Hexagonal MoCoSi from first principles

MoCoSi was derived from MoCoGe (P-62m; itself made from TiPdGe by substitution) by replacing Ge by Si.

We optimised the atoms and lattice with plane-wave PBE in VASP, keeping the symmetry. We then ran r2SCAN (GPAW) on the result. For comparison we relaxed it with the machine-learned potential MACE-MPA-0.

Computing times, on virtual CPUs of a shared server
Method | k-points | One run
PBE (VASP) | 6×6×8 | not given
r2SCAN (GPAW) | 6×6×8 | 3.4 min on 6 CPUs
MACE-MPA-0 | n/a | under 1 s on 1 CPU
One run is the wall time to compute the 9-atom cell from scratch, at fixed geometry with those k-points, plus any analysis of its bands, orbitals and charges, which differs between methods.

The density of states is a broadened average over interpolated bands, and can be 20% or more from the value at the Fermi level itself. The properties listed below are for a state with no moment on Co.

Property | PBE | MACE-MPA-0 | r2SCAN
Formation energy (eV/atom) | −0.428 | −0.462 | n/a
Volume per atom (Å³) | 12.69 | 12.37 | n/a
Bulk modulus (GPa) | n/a | 262 | n/a
Density of states at E_F (states/eV per atom) | 1.12 | n/a | 0.94

It has no band gap in PBE, and the states at the Fermi level are mainly Co d and Mo d.

At 0 K, MACE-MPA-0 finds no imaginary vibration in a supercell of 72 atoms.

The crystal is hexagonal, P-62m (No. 189), with a = 6.031 Å, c = 3.626 Å. Its sites are Co 3g (0, 0.2490, 1/2); Si 2d (1/3, 2/3, 1/2), 1a (0, 0, 0); Mo 3f (0, 0.5842, 0).